Relaxed structures: Ta2C

In Ta2C, one Ta atom in 18 was replaced by Cd, Pb or Bi. All runs used one cell of 27 atoms, in which the atoms and the lattice relaxed.

Cd substituting for Ta in Ta2C (P-3m1), 1 in 18, relaxed in r2SCAN:
{"group": "R3m", "cell": {"a": 9.352, "c": 14.876}, "sites": [["C", "9b", 0.1016, 0.5508, 0.5499], ["C", "9b", 0.1102, 0.5551, 0.2217], ["C", "9b", 0.1104, 0.5552, 0.8903], ["Cd", "3a", 0, 0, 0.9877], ["Ta", "3a", 0, 0, 0.309], ["Ta", "3a", 0, 0, 0.637], ["Ta", "9b", 0.2194, 0.1097, 0.1392], ["Ta", "9b", 0.2204, 0.1102, 0.8048], ["Ta", "9b", 0.2216, 0.4432, 0.1377], ["Ta", "18c", 0.0002, 0.3304, 0.9726]]}

Cd substituting for Ta in Ta2C (P-3m1), 1 in 18, relaxed in PBEsol:
{"group": "R3m", "cell": {"a": 9.303, "c": 14.805}, "sites": [["C", "9b", 0.1022, 0.5511, 0.5503], ["C", "9b", 0.1101, 0.555, 0.2216], ["C", "9b", 0.1104, 0.5552, 0.8903], ["Cd", "3a", 0, 0, 0.9871], ["Ta", "3a", 0, 0, 0.3088], ["Ta", "3a", 0, 0, 0.6367], ["Ta", "9b", 0.2191, 0.1095, 0.1393], ["Ta", "9b", 0.2203, 0.1101, 0.8048], ["Ta", "9b", 0.2216, 0.4433, 0.1379], ["Ta", "18c", 0.0001, 0.3305, 0.9724]]}

Cd substituting for Ta in Ta2C (P-3m1), 1 in 18, relaxed in HSE06:
{"group": "R3m", "cell": {"a": 9.334, "c": 14.866}, "sites": [["C", "9b", 0.1015, 0.5508, 0.5501], ["C", "9b", 0.1104, 0.5552, 0.2217], ["C", "9b", 0.1105, 0.5552, 0.8902], ["Cd", "3a", 0, 0, 0.9871], ["Ta", "3a", 0, 0, 0.3087], ["Ta", "3a", 0, 0, 0.6367], ["Ta", "9b", 0.2194, 0.1097, 0.1393], ["Ta", "9b", 0.2206, 0.1103, 0.8054], ["Ta", "9b", 0.2215, 0.4431, 0.138], ["Ta", "18c", 0.0002, 0.3304, 0.9722]]}

Pb substituting for Ta in Ta2C (P-3m1), 1 in 18, relaxed in r2SCAN:
{"group": "R3m", "cell": {"a": 9.357, "c": 14.976}, "sites": [["C", "9b", 0.1045, 0.5523, 0.5513], ["C", "9b", 0.1105, 0.5552, 0.2207], ["C", "9b", 0.111, 0.2219, 0.223], ["Pb", "3a", 0, 0, 0.9977], ["Ta", "3a", 0, 0, 0.3081], ["Ta", "3a", 0, 0, 0.6364], ["Ta", "9b", 0.2199, 0.11, 0.8035], ["Ta", "9b", 0.221, 0.442, 0.8077], ["Ta", "9b", 0.2217, 0.4434, 0.1367], ["Ta", "18c", 0.001, 0.334, 0.6381]]}

Pb substituting for Ta in Ta2C (P-3m1), 1 in 18, relaxed in PBEsol:
{"group": "R3m", "cell": {"a": 9.31, "c": 14.909}, "sites": [["C", "9b", 0.105, 0.5525, 0.5517], ["C", "9b", 0.1105, 0.5553, 0.2206], ["C", "9b", 0.1109, 0.2219, 0.2229], ["Pb", "3a", 0, 0, 0.9974], ["Ta", "3a", 0, 0, 0.3079], ["Ta", "3a", 0, 0, 0.6361], ["Ta", "9b", 0.2198, 0.1099, 0.8037], ["Ta", "9b", 0.221, 0.4421, 0.8079], ["Ta", "9b", 0.2217, 0.4434, 0.1369], ["Ta", "18c", 0.001, 0.3339, 0.638]]}

Pb substituting for Ta in Ta2C (P-3m1), 1 in 18, relaxed in HSE06:
{"group": "R3m", "cell": {"a": 9.335, "c": 14.954}, "sites": [["C", "9b", 0.1046, 0.5523, 0.5517], ["C", "9b", 0.1106, 0.5553, 0.2207], ["C", "9b", 0.1109, 0.2218, 0.2229], ["Pb", "3a", 0, 0, 0.9972], ["Ta", "3a", 0, 0, 0.3078], ["Ta", "3a", 0, 0, 0.6362], ["Ta", "9b", 0.2199, 0.11, 0.804], ["Ta", "9b", 0.2212, 0.4424, 0.8076], ["Ta", "9b", 0.2217, 0.4433, 0.137], ["Ta", "18c", 0.001, 0.3341, 0.6379]]}

Bi substituting for Ta in Ta2C (P-3m1), 1 in 18, relaxed in r2SCAN:
{"group": "R3m", "cell": {"a": 9.335, "c": 15.068}, "sites": [["Bi", "3a", 0, 0, 0.0018], ["C", "9b", 0.1082, 0.5541, 0.5514], ["C", "9b", 0.1102, 0.5551, 0.2201], ["C", "9b", 0.1109, 0.2219, 0.2236], ["Ta", "3a", 0, 0, 0.3089], ["Ta", "3a", 0, 0, 0.6357], ["Ta", "9b", 0.2204, 0.1102, 0.8019], ["Ta", "9b", 0.2205, 0.441, 0.8092], ["Ta", "9b", 0.2216, 0.4431, 0.1368], ["Ta", "18c", 0.001, 0.3341, 0.6375]]}

Bi substituting for Ta in Ta2C (P-3m1), 1 in 18, relaxed in PBEsol:
{"group": "R3m", "cell": {"a": 9.287, "c": 15.002}, "sites": [["Bi", "3a", 0, 0, 0.0013], ["C", "9b", 0.1088, 0.5544, 0.5519], ["C", "9b", 0.1103, 0.5552, 0.2199], ["C", "9b", 0.1109, 0.2218, 0.2234], ["Ta", "3a", 0, 0, 0.3084], ["Ta", "3a", 0, 0, 0.6354], ["Ta", "9b", 0.2202, 0.1101, 0.8022], ["Ta", "9b", 0.2204, 0.4407, 0.8093], ["Ta", "9b", 0.2216, 0.4431, 0.1368], ["Ta", "18c", 0.001, 0.3339, 0.6374]]}

Bi substituting for Ta in Ta2C (P-3m1), 1 in 18, relaxed in HSE06:
{"group": "R3m", "cell": {"a": 9.308, "c": 15.056}, "sites": [["Bi", "3a", 0, 0, 0.0016], ["C", "9b", 0.1086, 0.5543, 0.5518], ["C", "9b", 0.1104, 0.5552, 0.22], ["C", "9b", 0.1109, 0.2218, 0.2235], ["Ta", "3a", 0, 0, 0.3084], ["Ta", "3a", 0, 0, 0.6354], ["Ta", "9b", 0.2202, 0.1101, 0.8023], ["Ta", "9b", 0.2206, 0.4412, 0.8092], ["Ta", "9b", 0.2216, 0.4431, 0.1371], ["Ta", "18c", 0.0012, 0.3344, 0.6371]]}
